Computed properties of Tl2GaAl2N5 (I-4m2)

This crystal was modelled from In2GaAl2P5 (I-4m2; itself made from InP by substitution) by replacing P by N, then replacing In by Tl.

How was it computed?
Our DFT code relaxed the cell in r2SCAN, with our DFT code's soft PAW datasets, plane waves to 500 eV, Gaussian smearing of 0.02 eV. That geometry also served for the hybrid HSE06 (VASP). A copy was also relaxed with PBEsol (our DFT code).

Computing times, on virtual CPUs of a shared AMD EPYC server
Method | k-points | One run
r2SCAN (our DFT code) | 8×8×8 | 74 s on 1 CPU
PBEsol (our DFT code) | 8×8×8 | 34 s on 1 CPU
TM (VASP) | 8×8×8 | not given
revTPSS (VASP) | 8×8×8 | not given
HISS (our DFT code) | 4×4×4 | 71 s on 1 CPU
HSE06 (VASP) | 4×4×4 | not given
One run is the wall time to compute the 10-atom cell from scratch, at fixed geometry with those k-points, plus any analysis of its bands, orbitals and charges, which differs between methods.

Spin-orbit coupling is left out of the properties listed below, though the crystal holds Tl.

Where are the atoms?
The crystal is tetragonal (I-4m2). Its primitive cell in extended XYZ format, in Å:
10
Lattice="-2.3397 0 -2.3397 2.3397 0 -2.3397 -2.3397 -11.9658 0" pbc="T T T"
Al -2.34 -4.987 -2.34
Al 0 -6.979 -2.34
N -1.17 -7.937 -1.17
N -1.17 -10.919 -3.51
N -1.17 -1.047 -3.51
N -1.17 -4.029 -1.17
N -1.17 -5.983 -3.51
Ga 0 0 0
Tl -2.34 -9.43 -2.34
Tl 0 -2.536 -2.34

What is known of its stability?
At 0 K, PBEsol finds no imaginary vibration at the zone centre.

What does the calculation predict?
Property | Method and value
Band gap (eV) | r2SCAN gives 0.25, HSE06 gives 0.97, PBEsol gives 0.00
Formation energy (eV/atom) | r2SCAN gives −0.339, PBEsol gives −0.285
Volume per atom (Å³) | r2SCAN gives 13.10, PBEsol gives 13.07
Bulk modulus (GPa) | PBEsol gives 156
Shear modulus (GPa) | PBEsol gives 71

The r2SCAN gap is so narrow that the bands may be crossed or inverted. In VASP, PBEsol gives a formation energy of −0.326 eV/atom (while in our DFT code it gives −0.285 eV/atom). The hybrid HISS in our DFT code disagrees on the band gap, giving 1.56 eV.